NaLa2NbO6 (R3)

The starting structure is a calculated one from the Alexandria database (agm004951578).

We optimised the atoms and lattice with plane-wave r2SCAN in our DFT code, keeping the symmetry. We then ran G0W0@HSE06 (VASP) on the result. For comparison we relaxed it with PBEsol (our DFT code).

Computing times, on virtual CPUs of a shared Intel Xeon server
Method | k-points | One run
r2SCAN (our DFT code) | 6×6×6 | 2 min on 1 CPU
PBEsol (our DFT code) | 6×6×6 | 56 s on 1 CPU
r2SCAN (our DFT code, second run) | 6×6×6 | 73 s on 1 CPU
DD-PBE0 (VASP) | 3×3×3 | not given
HSE06 (our DFT code) | 3×3×3 | 89 s on 1 CPU
G0W0@HSE06 (VASP) | 4×4×4 | not given
evGW0@PBEsol (VASP) | 4×4×4 | not given
G0W0+BSE (VASP) | 5×5×5 | not given
One run is the wall time to compute the 10-atom cell from scratch, at fixed geometry with those k-points, plus any analysis of its bands, orbitals and charges, which differs between methods. One run of DD-PBE0 (VASP) leaves out the run for its permittivity. Semilocal runs correct the energies, forces and stresses of HSE06 (our DFT code) for a coarse k-mesh, and a single run's time leaves them out. The time of a method with +BSE in its name includes its semilocal bands and screening, but not the run whose gap it borrows.

The G0W0@HSE06 gap is rough, as its basis and k-mesh aren't fully converged.

The crystal is trigonal (R3). Its primitive cell in fractional coordinates:
a, b, c = 5.83, 5.83, 5.83 Å; α, β, γ = 60.24°, 60.24°, 60.24°
O 0.1506 0.6826 0.369
O 0.6826 0.369 0.1506
O 0.369 0.1506 0.6826
O 0.2437 0.6225 0.8141
O 0.6225 0.8141 0.2437
O 0.8141 0.2437 0.6225
Na 0.9968 0.9968 0.9968
Nb 0.4928 0.4928 0.4928
La 0.7613 0.7613 0.7613
La 0.2644 0.2644 0.2644

Na has 6 O at 2.29 to 2.37 Å; La has 6 O at 2.33 to 2.65 Å; Nb has 6 O at 1.95 to 2.04 Å.

Band gap (eV): r2SCAN gives 4.16, G0W0@HSE06 gives 5.92, PBEsol gives 3.71
Formation energy (eV/atom): r2SCAN gives −3.242, PBEsol gives −3.033
Volume per atom (Å³): r2SCAN gives 14.09, PBEsol gives 14.03
Mean static permittivity: r2SCAN gives 22.5, PBEsol gives 20.7
Bulk modulus (GPa): PBEsol gives 69
Harmonic-mean electron mass (m_e): r2SCAN gives 2.632, PBEsol gives 2.441

In r2SCAN the gap is indirect; the valence edge is mainly O p. The self-consistent evGW0@PBEsol in the program VASP gives a band gap of 6.21 eV. The machine-learned potential MACE-MPA-0 disagrees on the volume per atom, giving 15.08 Å³.

At 0 K, r2SCAN finds no imaginary vibration at the zone centre.